Relaxed structures: Sr3RuO6

In Sr3RuO6, every O atom was replaced by S or Se. Each began in the structure of Sr3RuO6, and the atoms and the lattice relaxed within its symmetry.

Sr3RuO6 (R-3), spin-polarized, relaxed in PBEsol (VASP):
{"group": "R-3", "cell": {"a": 9.767, "c": 11.287}, "sites": [["O", "18f", 0.0254, 0.1761, 0.4057], ["O", "18f", 0.0268, 0.1733, 0.9016], ["Ru", "3a", 0, 0, 0], ["Ru", "3b", 0, 0, 0.5], ["Sr", "18f", 0.0417, 0.2699, 0.2021]]}

Sr3RuS6 (R-3c), unstable to distortion according to a learned potential, relaxed in PBEsol (VASP):
{"group": "R-3c", "cell": {"a": 11.513, "c": 11.082}, "sites": [["Ru", "6b", 0, 0, 0], ["S", "36f", 0.0397, 0.1793, 0.8689], ["Sr", "18e", 0, 0.403, 0.75]]}

Sr3RuSe6 (R-3c), unstable to distortion according to a learned potential, relaxed in PBEsol (VASP):
{"group": "R-3c", "cell": {"a": 12.023, "c": 11.657}, "sites": [["Ru", "6b", 0, 0, 0], ["Se", "36f", 0.0446, 0.1821, 0.8679], ["Sr", "18e", 0, 0.4086, 0.75]]}
